Relaxed structures: BiSbTe2

In BiSbTe2, one Sb atom in 9 (site 1 of 3) was replaced by As or Se. All runs used one cell of 36 atoms, in which the atoms and the lattice relaxed.

BiSbTe2 (P3m1), relaxed in PBE+D3(BJ) (VASP):
{"group": "P3m1", "cell": {"a": 4.296, "c": 24.684}, "sites": [["Bi", "1b", "1/3", "2/3", 0.1248], ["Bi", "1b", "1/3", "2/3", 0.8763], ["Bi", "1c", "2/3", "1/3", 0.5326], ["Sb", "1a", 0, 0, 0.4646], ["Sb", "1b", "1/3", "2/3", 0.2909], ["Sb", "1b", "1/3", "2/3", 0.7101], ["Te", "1a", 0, 0, 0.2095], ["Te", "1a", 0, 0, 0.6407], ["Te", "1a", 0, 0, 0.9483], ["Te", "1c", "2/3", "1/3", 0.0524], ["Te", "1c", "2/3", "1/3", 0.3599], ["Te", "1c", "2/3", "1/3", 0.7899]]}

As substituting for Sb (site 1 of 3) in BiSbTe2 (P3m1), 1 in 9, relaxed in PBE+D3(BJ) (VASP):
{"group": "P31m", "cell": {"a": 7.412, "c": 24.671}, "sites": [["As", "1a", 0, 0, 0.4678], ["Bi", "3c", 0, 0.3175, 0.5305], ["Bi", "3c", 0, 0.6666, 0.8759], ["Bi", "3c", 0, 0.6668, 0.1255], ["Sb", "2b", "1/3", "2/3", 0.4643], ["Sb", "3c", 0, 0.665, 0.709], ["Sb", "3c", 0, 0.6657, 0.2925], ["Te", "1a", 0, 0, 0.2108], ["Te", "1a", 0, 0, 0.6399], ["Te", "1a", 0, 0, 0.9483], ["Te", "2b", "1/3", "2/3", 0.2103], ["Te", "2b", "1/3", "2/3", 0.6387], ["Te", "2b", "1/3", "2/3", 0.9483], ["Te", "3c", 0, 0.3317, 0.3617], ["Te", "3c", 0, 0.3327, 0.7889], ["Te", "3c", 0, 0.3337, 0.0526]]}

Se substituting for Sb (site 1 of 3) in BiSbTe2 (P3m1), 1 in 9, relaxed in PBE+D3(BJ) (VASP):
{"group": "P31m", "cell": {"a": 7.405, "c": 24.725}, "sites": [["Bi", "3c", 0, 0.3327, 0.875], ["Bi", "3c", 0, 0.3341, 0.1237], ["Bi", "3c", 0, 0.6718, 0.4667], ["Sb", "2b", "1/3", "2/3", 0.5364], ["Sb", "3c", 0, 0.3328, 0.2911], ["Sb", "3c", 0, 0.3348, 0.7082], ["Se", "1a", 0, 0, 0.5273], ["Te", "1a", 0, 0, 0.0522], ["Te", "1a", 0, 0, 0.3611], ["Te", "1a", 0, 0, 0.79], ["Te", "2b", "1/3", "2/3", 0.0514], ["Te", "2b", "1/3", "2/3", 0.3621], ["Te", "2b", "1/3", "2/3", 0.7895], ["Te", "3c", 0, 0.6664, 0.9479], ["Te", "3c", 0, 0.6668, 0.6388], ["Te", "3c", 0, 0.6671, 0.2123]]}
